Relaxed structures: Co

The amount of Hf in Co was varied, by putting it in place of one Co atom in cells of 27, 16 and 8 atoms. In each cell the atoms and the lattice relaxed.

Co (Fm-3m), spin-polarized, relaxed in HSE06 (our DFT code):
{"group": "Fm-3m", "cell": {"a": 3.554}, "sites": [["Co", "4a", 0, 0, 0]]}

Hf substituting for Co in Co (Fm-3m), 3.7% Hf, spin-polarized, relaxed in r2SCAN (our DFT code):
{"group": "Fm-3m", "cell": {"a": 10.649}, "sites": [["Co", "24e", 0, 0, 0.3316], ["Co", "32f", 0.1675, 0.1675, 0.3325], ["Co", "48h", 0, 0.1715, 0.1715], ["Hf", "4a", 0, 0, 0]]}

Hf substituting for Co in Co (Fm-3m), 3.7% Hf, spin-polarized, relaxed in PBEsol (our DFT code):
{"group": "Fm-3m", "cell": {"a": 10.501}, "sites": [["Co", "24e", 0, 0, 0.3314], ["Co", "32f", 0.1671, 0.1671, 0.3329], ["Co", "48h", 0, 0.172, 0.172], ["Hf", "4a", 0, 0, 0]]}

Hf substituting for Co in Co (Fm-3m), 3.7% Hf, spin-polarized, relaxed in r2SCAN+rVV10 (our DFT code):
{"group": "Fm-3m", "cell": {"a": 10.611}, "sites": [["Co", "24e", 0, 0, 0.3316], ["Co", "32f", 0.1675, 0.1675, 0.3325], ["Co", "48h", 0, 0.1716, 0.1716], ["Hf", "4a", 0, 0, 0]]}

Hf substituting for Co in Co (Fm-3m), 6.25% Hf, spin-polarized, relaxed in r2SCAN (our DFT code):
{"group": "Im-3m", "cell": {"a": 7.148}, "sites": [["Co", "6b", 0, 0, 0.5], ["Co", "24h", 0, 0.2577, 0.2577], ["Hf", "2a", 0, 0, 0]]}

Hf substituting for Co in Co (Fm-3m), 6.25% Hf, spin-polarized, relaxed in PBEsol (our DFT code):
{"group": "Im-3m", "cell": {"a": 7.052}, "sites": [["Co", "6b", 0, 0, 0.5], ["Co", "24h", 0, 0.2591, 0.2591], ["Hf", "2a", 0, 0, 0]]}

Hf substituting for Co in Co (Fm-3m), 6.25% Hf, spin-polarized, relaxed in r2SCAN+rVV10 (our DFT code):
{"group": "Im-3m", "cell": {"a": 7.122}, "sites": [["Co", "6b", 0, 0, 0.5], ["Co", "24h", 0, 0.2578, 0.2578], ["Hf", "2a", 0, 0, 0]]}

Hf substituting for Co in Co (Fm-3m), 12.5% Hf, spin-polarized, relaxed in r2SCAN (our DFT code):
{"group": "Fm-3m", "cell": {"a": 7.267}, "sites": [["Co", "4b", 0, 0, 0.5], ["Co", "24d", 0, 0.25, 0.25], ["Hf", "4a", 0, 0, 0]]}

Hf substituting for Co in Co (Fm-3m), 12.5% Hf, spin-polarized, relaxed in PBEsol (our DFT code):
{"group": "Fm-3m", "cell": {"a": 7.155}, "sites": [["Co", "4b", 0, 0, 0.5], ["Co", "24d", 0, 0.25, 0.25], ["Hf", "4a", 0, 0, 0]]}

Hf substituting for Co in Co (Fm-3m), 12.5% Hf, spin-polarized, relaxed in LDA (GPAW):
{"group": "Fm-3m", "cell": {"a": 7.069}, "sites": [["Co", "4b", 0, 0, 0.5], ["Co", "24d", 0, 0.25, 0.25], ["Hf", "4a", 0, 0, 0]]}

Hf substituting for Co in Co (Fm-3m), 12.5% Hf, spin-polarized, relaxed in r2SCAN+rVV10 (our DFT code):
{"group": "Fm-3m", "cell": {"a": 7.239}, "sites": [["Co", "4b", 0, 0, 0.5], ["Co", "24d", 0, 0.25, 0.25], ["Hf", "4a", 0, 0, 0]]}

Hf substituting for Co in Co (Fm-3m), 12.5% Hf, spin-polarized, relaxed in HSE06 (our DFT code):
{"group": "Fm-3m", "cell": {"a": 7.434}, "sites": [["Co", "4b", 0, 0, 0.5], ["Co", "24d", 0, 0.25, 0.25], ["Hf", "4a", 0, 0, 0]]}
